Relaxed structures: In

A uniaxial stress strained pure In along [001]. Positive strain is tensile. The atoms and the rest of the lattice relaxed, so that the only stress is the imposed one.

In (I4/mmm), relaxed in PBEsol (our DFT code) (doubtful: the k-mesh, or the interpolation on it, may be too coarse):
{"group": "I4/mmm", "cell": {"a": 3.264, "c": 4.789}, "sites": [["In", "2a", 0, 0, 0]]}

In (I4/mmm), relaxed in PBEsol+D3(BJ) (VASP) (doubtful: the k-mesh, or the interpolation on it, may be too coarse):
{"group": "I4/mmm", "cell": {"a": 3.213, "c": 4.701}, "sites": [["In", "2a", 0, 0, 0]]}

In (I4/mmm), relaxed in r2SCAN+SOC (our DFT code) (doubtful: the k-mesh, or the interpolation on it, may be too coarse):
{"group": "I4/mmm", "cell": {"a": 3.288, "c": 4.841}, "sites": [["In", "2a", 0, 0, 0]]}

In (I4/mmm), -2% uniaxial strain along [001], relaxed in r2SCAN (our DFT code):
{"group": "I4/mmm", "cell": {"a": 3.316, "c": 4.742}, "sites": [["In", "2a", 0, 0, 0]]}

In (I4/mmm), -2% uniaxial strain along [001], relaxed in PBEsol (our DFT code):
{"group": "I4/mmm", "cell": {"a": 3.29, "c": 4.695}, "sites": [["In", "2a", 0, 0, 0]]}

In (I4/mmm), -2% uniaxial strain along [001], relaxed in PBEsol+D3(BJ) (VASP):
{"group": "I4/mmm", "cell": {"a": 3.24, "c": 4.607}, "sites": [["In", "2a", 0, 0, 0]]}

In (I4/mmm), -2% uniaxial strain along [001], relaxed in BLYP (SIESTA) (doubtful):
{"group": "I4/mmm", "cell": {"a": 3.587, "c": 4.927}, "sites": [["In", "2a", 0, 0, 0]]}

In (I4/mmm), -1% uniaxial strain along [001], relaxed in r2SCAN (our DFT code):
{"group": "I4/mmm", "cell": {"a": 3.3, "c": 4.79}, "sites": [["In", "2a", 0, 0, 0]]}

In (I4/mmm), -1% uniaxial strain along [001], relaxed in PBEsol (our DFT code):
{"group": "I4/mmm", "cell": {"a": 3.274, "c": 4.742}, "sites": [["In", "2a", 0, 0, 0]]}

In (I4/mmm), -1% uniaxial strain along [001], relaxed in PBEsol+D3(BJ) (VASP):
{"group": "I4/mmm", "cell": {"a": 3.223, "c": 4.654}, "sites": [["In", "2a", 0, 0, 0]]}

In (I4/mmm), -1% uniaxial strain along [001], relaxed in BLYP (SIESTA) (doubtful):
{"group": "I4/mmm", "cell": {"a": 3.571, "c": 4.977}, "sites": [["In", "2a", 0, 0, 0]]}

In (I4/mmm), +1% uniaxial strain along [001], relaxed in r2SCAN (our DFT code):
{"group": "I4/mmm", "cell": {"a": 3.277, "c": 4.887}, "sites": [["In", "2a", 0, 0, 0]]}

In (I4/mmm), +1% uniaxial strain along [001], relaxed in PBEsol (our DFT code):
{"group": "I4/mmm", "cell": {"a": 3.249, "c": 4.838}, "sites": [["In", "2a", 0, 0, 0]]}

In (I4/mmm), +1% uniaxial strain along [001], relaxed in PBEsol+D3(BJ) (VASP):
{"group": "I4/mmm", "cell": {"a": 3.201, "c": 4.748}, "sites": [["In", "2a", 0, 0, 0]]}

In (I4/mmm), +2% uniaxial strain along [001], relaxed in r2SCAN (our DFT code):
{"group": "I4/mmm", "cell": {"a": 3.263, "c": 4.936}, "sites": [["In", "2a", 0, 0, 0]]}

In (I4/mmm), +2% uniaxial strain along [001], relaxed in PBEsol (our DFT code):
{"group": "I4/mmm", "cell": {"a": 3.235, "c": 4.886}, "sites": [["In", "2a", 0, 0, 0]]}

In (I4/mmm), +2% uniaxial strain along [001], relaxed in PBEsol+D3(BJ) (VASP):
{"group": "I4/mmm", "cell": {"a": 3.186, "c": 4.795}, "sites": [["In", "2a", 0, 0, 0]]}

In (I4/mmm), +2% uniaxial strain along [001], relaxed in r2SCAN+SOC (our DFT code):
{"group": "I4/mmm", "cell": {"a": 3.258, "c": 4.948}, "sites": [["In", "2a", 0, 0, 0]]}

In (I4/mmm), +2% uniaxial strain along [001], relaxed in BLYP (SIESTA) (doubtful):
{"group": "I4/mmm", "cell": {"a": 3.522, "c": 5.128}, "sites": [["In", "2a", 0, 0, 0]]}

In (I4/mmm), +2% uniaxial strain along [001], other dimensions held, relaxed in r2SCAN (our DFT code):
{"group": "I4/mmm", "cell": {"a": 3.291, "c": 4.936}, "sites": [["In", "2a", 0, 0, 0]]}

In (I4/mmm), +2% uniaxial strain along [001], other dimensions held, relaxed in PBEsol (our DFT code):
{"group": "I4/mmm", "cell": {"a": 3.264, "c": 4.886}, "sites": [["In", "2a", 0, 0, 0]]}

In (I4/mmm), +2% uniaxial strain along [001], other dimensions held, relaxed in PBEsol+D3(BJ) (VASP):
{"group": "I4/mmm", "cell": {"a": 3.213, "c": 4.795}, "sites": [["In", "2a", 0, 0, 0]]}
